Relaxed structures: HgAsP

In HgAsP, every As atom was replaced by Sb or Bi. Each began in the structure of HgAsP, and the atoms and the lattice relaxed within its symmetry.

HgAsP (R3m), relaxed in r2SCAN-L (VASP):
{"group": "R3m", "cell": {"a": 3.451, "c": 23.169}, "sites": [["As", "3a", 0, 0, 0.8245], ["Hg", "3a", 0, 0, 0.0173], ["P", "3a", 0, 0, 0.5476]]}

HgAsP (R3m), relaxed in PBE0 (VASP) (doubtful: it relaxed to a cell whose proportions differ from the given one's by over 8%):
{"group": "R3m", "cell": {"a": 3.412, "c": 23.899}, "sites": [["As", "3a", 0, 0, 0.2019], ["Hg", "3a", 0, 0, 0.0089], ["P", "3a", 0, 0, 0.4809]]}

HgSbP (R3m), relaxed in PBEsol (VASP) (doubtful):
{"group": "R3m", "cell": {"a": 3.752, "c": 18.33}, "sites": [["Hg", "3a", 0, 0, 0.0138], ["P", "3a", 0, 0, 0.5612], ["Sb", "3a", 0, 0, 0.8144]]}

HgBiP (R3m), relaxed in PBEsol (VASP):
{"group": "R3m", "cell": {"a": 3.916, "c": 17.741}, "sites": [["Bi", "3a", 0, 0, 0.8132], ["Hg", "3a", 0, 0, 0.01], ["P", "3a", 0, 0, 0.5662]]}

HgSbP (R3m), held on the lattice of HgAsP, relaxed in PBEsol (VASP) (doubtful):
{"group": "R3m", "cell": {"a": 3.397, "c": 21.486}, "sites": [["Hg", "3a", 0, 0, 0.0114], ["P", "3a", 0, 0, 0.5594], ["Sb", "3a", 0, 0, 0.8187]]}

HgSbP (R3m), held on the lattice of HgAsP, relaxed in r2SCAN-L (VASP):
{"group": "R3m", "cell": {"a": 3.452, "c": 23.16}, "sites": [["Hg", "3a", 0, 0, 0.0148], ["P", "3a", 0, 0, 0.4725], ["Sb", "3a", 0, 0, 0.2045]]}
